Relaxed structures: BaSn2Ge2

Films of BaSn2Ge2 with (100) faces were cut to different thicknesses. Each has the bulk's composition, and bare surfaces. Indices refer to the conventional cell of the ordered crystal (I4/mmm). The in-plane lattice was held at the bulk's, and all atoms relaxed.

The (100) surface of BaSn2Ge2 (I4/mmm), 4.9 Å film, relaxed in r2SCAN:
10
Lattice="5.0058 0 0 0 11.4301 0 0 0 15.453" pbc="T T F"
Sn 0 2.736 6.497
Ba 2.503 5.715 6.505
Sn 0 8.694 6.497
Ge 2.503 1.359 6.618
Ge 2.503 10.071 6.618
Ge 0 4.356 8.835
Ge 0 7.075 8.835
Ba 0 0 8.948
Sn 2.503 2.979 8.956
Sn 2.503 8.451 8.956

The (100) surface of BaSn2Ge2 (I4/mmm), 4.9 Å film, relaxed in PBEsol:
10
Lattice="4.9065 0 0 0 11.4735 0 0 0 15.453" pbc="T T F"
Sn 0 2.789 6.533
Sn 0 8.684 6.533
Ge 2.453 1.354 6.566
Ba 2.453 5.737 6.583
Ge 2.453 10.12 6.566
Ba 0 0 8.87
Sn 2.453 2.947 8.92
Ge 0 4.383 8.887
Ge 0 7.09 8.887
Sn 2.453 8.526 8.92

The (100) surface of BaSn2Ge2 (I4/mmm), 7.4 Å film, relaxed in r2SCAN:
15
Lattice="5.0058 0 0 0 11.4301 0 0 0 17.9061" pbc="T T F"
Sn 0 2.946 6.461
Sn 0 8.484 6.461
Ge 2.503 1.538 6.616
Ge 2.503 9.892 6.616
Ba 2.503 5.715 6.703
Ba 0 0 8.953
Sn 2.503 2.957 8.953
Ge 0 4.417 8.953
Ge 0 7.013 8.953
Sn 2.503 8.473 8.953
Ba 2.503 5.715 11.203
Ge 2.503 1.538 11.29
Ge 2.503 9.892 11.29
Sn 0 2.946 11.446
Sn 0 8.484 11.446

The (100) surface of BaSn2Ge2 (I4/mmm), 7.4 Å film, relaxed in PBEsol:
15
Lattice="4.9065 0 0 0 11.4735 0 0 0 17.9061" pbc="T T F"
Sn 0 2.927 6.502
Sn 0 8.546 6.502
Ge 2.453 1.467 6.633
Ge 2.453 10.007 6.633
Ba 2.453 5.737 6.78
Ba 0 0 8.953
Sn 2.453 2.935 8.953
Ge 0 4.44 8.953
Ge 0 7.034 8.953
Sn 2.453 8.539 8.953
Ba 2.453 5.737 11.126
Ge 2.453 1.467 11.273
Ge 2.453 10.007 11.273
Sn 0 2.927 11.404
Sn 0 8.546 11.404

The (100) surface of BaSn2Ge2 (I4/mmm), 9.8 Å film, relaxed in r2SCAN:
20
Lattice="5.0058 0 0 0 11.4301 0 0 0 20.3591" pbc="T T F"
Ge 2.503 1.349 6.618
Sn 0 2.79 6.553
Sn 0 8.64 6.553
Ge 2.503 10.081 6.618
Ba 2.503 5.715 6.777
Sn 2.503 2.862 8.939
Sn 2.503 8.568 8.939
Ba 0 0 9.01
Ge 0 4.335 8.999
Ge 0 7.095 8.999
Ba 2.503 5.715 11.349
Ge 2.503 1.38 11.36
Sn 0 2.853 11.42
Sn 0 8.577 11.42
Ge 2.503 10.05 11.36
Ba 0 0 13.583
Ge 0 4.366 13.741
Ge 0 7.064 13.741
Sn 2.503 2.925 13.806
Sn 2.503 8.505 13.806

The (100) surface of BaSn2Ge2 (I4/mmm), 9.8 Å film, relaxed in PBEsol:
20
Lattice="4.9065 0 0 0 11.4735 0 0 0 20.3591" pbc="T T F"
Sn 0 2.825 6.61
Sn 0 8.649 6.61
Ge 2.453 1.342 6.653
Ge 2.453 10.131 6.653
Ba 2.453 5.737 6.862
Ba 0 0 9.02
Sn 2.453 2.879 8.957
Ge 0 4.41 9.029
Ge 0 7.063 9.029
Sn 2.453 8.594 8.957
Ge 2.453 1.326 11.33
Ba 2.453 5.737 11.339
Ge 2.453 10.147 11.33
Sn 0 2.858 11.402
Sn 0 8.616 11.402
Ba 0 0 13.497
Sn 2.453 2.912 13.749
Ge 0 4.395 13.706
Ge 0 7.079 13.706
Sn 2.453 8.561 13.749
